Computed properties of Na2MnF4 (Fmmm)

This crystal was derived from Rb2MnF4 (I4/mmm) by replacing Rb by Na.

The geometry is from PBEsol (GPAW, 600 eV cutoff) under symmetry constraints. Single-point runs followed with the hybrid HSE06 (VASP).

Computing times, on virtual CPUs of a shared Intel Xeon server
Method | k-points | One run
PBEsol (GPAW) | 5×5×5 | 2.2 min on 6 CPUs
mBJ (VASP) | 5×5×5 | not given
HSE06 (VASP) | 3×3×3 | not given
One run is the wall time to compute the 14-atom cell from scratch, at fixed geometry with those k-points, plus any analysis of its bands, orbitals and charges, which differs between methods.

To within 0.02 Å, the relaxed crystal has the higher symmetry I4/mmm. A machine-learned potential finds that this structure, once disturbed, distorts and gains at least 76 meV per atom. In a test of crystals so near a higher symmetry, about one in twenty had stopped over 1 meV per atom short of its minimum. The formation energy's elemental references include antiferromagnetic fcc Mn. Bulk Na2MnF4 was computed with one antiparallel order, which can lower its symmetry. At its relaxed geometry under PBEsol, the parallel order ends about 75 meV per magnetic atom higher, and no other order was tried.

The crystal is orthorhombic (Fmmm). Its 14-atom cell in POSCAR format:
Na2MnF4
1.0
-2.069 2.069 5.911
-2.069 2.069 -5.911
-4.1409 -4.1409 0
F Mn Na
8 2 4
Direct
0.6738 0.3262 0.5
0.3262 0.6738 0.5
0.75 0.75 0.25
0.25 0.25 0.25
0.1738 0.8262 0
0.8262 0.1738 0
0.25 0.25 0.75
0.75 0.75 0.75
0 0 0
0.5 0.5 0.5
0.8566 0.1434 0.5
0.1434 0.8566 0.5
0.3566 0.6434 0
0.6434 0.3566 0

Property | Method and value
Band gap (eV) | PBEsol gives 1.04, HSE06 gives 3.83
Formation energy (eV/atom) | PBEsol gives −2.403
Volume per atom (Å³) | PBEsol gives 14.47
Harmonic-mean electron mass (m_e) | PBEsol gives 0.568

In PBEsol the gap is indirect; the valence edge is mainly Mn d; the conduction edge is mainly Na s, F s and Mn s. In VASP, PBEsol gives a band gap of 1.20 eV. mBJ in the program VASP disagrees on the band gap, giving 5.44 eV.

At 0 K, the machine-learned potential MACE-MPA-0+D3(BJ) finds it unstable, with imaginary vibration at the zone centre (down to 142i cm⁻¹).